LiTaI6 (C2/m)

This crystal was modelled from NaTaBr6 (C2/m) by replacing Br by I, then replacing Na by Li.

How was it computed?
HSE06+D3: hybrid DFT (VASP), gave the structure
r2SCAN+D3(BJ): meta-GGA DFT (VASP), relaxed for itself
PET-OMat-S+D3(BJ): machine-learned potential, relaxed for itself

Computing times, on virtual CPUs of a shared Intel Xeon server
Method | k-points | One run
HSE06+D3 (VASP) | 3×3×3 | 6.9 min on 16 CPUs
r2SCAN+D3(BJ) (VASP) | 4×4×4 | 5.9 min on 1 CPU
MGGAC (VASP) | 4×4×4 | 8.6 min on 1 CPU
PBE0 (VASP) | 3×3×2 | 3.9 min on 8 CPUs
PET-OMat-S+D3(BJ) | n/a | under 1 s on 1 CPU
One run is the wall time to compute the 8-atom cell from scratch, at fixed geometry with those k-points, plus any analysis of its bands, orbitals and charges, which differs between methods. Semilocal runs correct the energies, forces and stresses of HSE06+D3 (VASP) for a coarse k-mesh, and a single run's time leaves them out.

Spin-orbit coupling is left out of the properties listed below, though the crystal holds I. The formation energy's elemental references include the I2 molecule. HSE06+D3 (VASP): In tests on layered crystals, this functional mostly had a layer's own lattice within 1%, but put the layers 2 to 3% too far apart. The HSE06+D3 k-mesh is coarse, which can put its gap about 0.05 eV off.

What does the calculation predict?
Property | Method and value
Band gap (eV) | HSE06+D3 gives 1.53, r2SCAN+D3(BJ) gives 0.99
Formation energy (eV/atom) | r2SCAN+D3(BJ) gives −0.984, PET-OMat-S+D3(BJ) gives −0.922
Volume per atom (Å³) | HSE06+D3 gives 38.45, r2SCAN+D3(BJ) gives 36.37, PET-OMat-S+D3(BJ) gives 34.96
Bulk modulus (GPa) | PET-OMat-S+D3(BJ) gives 12

In HSE06+D3 the gap is nearly direct. PBE0 typically makes a semiconductor's gap 0.5 eV too wide. The hybrid PBE0 in the program VASP disagrees on the band gap, giving 2.18 eV.

What is known of its stability?
At 0 K, PET-OMat-S+D3(BJ) finds no imaginary vibration in a supercell of 64 atoms.

Where are the atoms?
The crystal is monoclinic (C2/m). Its primitive cell in fractional coordinates:
a, b, c = 7.298, 7.298, 7.263 Å; α, β, γ = 101.48°, 101.48°, 119.95°
Li 0 0 0
I 0.2767 0.2767 0.7207
I 0.7233 0.7233 0.2793
I 0.8965 0.5853 0.7441
I 0.1035 0.4147 0.2559
I 0.4147 0.1035 0.2559
I 0.5853 0.8965 0.7441
Ta 0.5 0.5 0.5